Pt2NiRu5 (I4/mmm)

Pt2NiRu5 was modelled from CoNi3 (P4/mmm) by replacing 83.3% of the Ni by Ru in an ordered pattern, then replacing Co by Pt.

Our DFT code relaxed the cell in r2SCAN, with our DFT code's soft PAW datasets, plane waves to 500 eV, Gaussian smearing of 0.1 eV. That geometry also served for MS0 (VASP). A copy was also relaxed with PBEsol (our DFT code) and the machine-learned potential PET-OMat-S.

Computing times, on virtual CPUs of a shared AMD EPYC server
Method | k-points | One run
r2SCAN (our DFT code) | 11×11×11 | 2.4 min on 1 CPU
PBEsol (our DFT code) | 11×11×11 | 72 s on 1 CPU
MS0 (VASP) | 11×11×11 | not given
r2SCAN+rVV10 (our DFT code) | 11×11×11 | 1.7 min on 1 CPU
PET-OMat-S | n/a | under 1 s on 1 CPU
One run is the wall time to compute the 8-atom cell from scratch, at fixed geometry with those k-points, plus any analysis of its bands, orbitals and charges, which differs between methods.

The properties listed below are for a state with no moment on Ni. MS0 is the first meta-GGA “made simple”. The density of states is a broadened average over interpolated bands, and can be 20% or more from the value at the Fermi level itself.

The crystal is tetragonal (I4/mmm). Its primitive cell in POSCAR format:
Pt2NiRu5
1.0
-2.6649 2.6649 0
-2.6649 -2.6649 0
2.6649 0 7.6694
Pt Ru Ni
2 5 1
Direct
0.9953 0.9953 0.9905
0.5047 0.5047 0.0095
0.25 0.25 0.5
0.1313 0.6313 0.2625
0.6313 0.1313 0.2625
0.3687 0.8687 0.7375
0.8687 0.3687 0.7375
0.75 0.75 0.5

At 0 K, r2SCAN finds no imaginary vibration at the zone centre. In r2SCAN it is unstable against its elements.

Formation energy (eV/atom): r2SCAN gives 0.126, PBEsol gives 0.117, PET-OMat-S gives 0.119
Volume per atom (Å³): r2SCAN gives 13.62, PBEsol gives 13.43, PET-OMat-S gives 13.90
Bulk modulus (GPa): PBEsol gives 315, PET-OMat-S gives 268
Density of states at E_F (states/eV per atom): r2SCAN gives 1.19, PBEsol gives 1.27, MS0 gives 1.06
Shear modulus (GPa): PBEsol gives 166, PET-OMat-S gives 132
Debye temperature from elasticity (K): PBEsol gives 469, PET-OMat-S gives 420

It has no band gap in r2SCAN, and the states at the Fermi level are mainly Ru d. The hybrid HSE06 in our DFT code has no result, as its electronic state failed the program's own checks.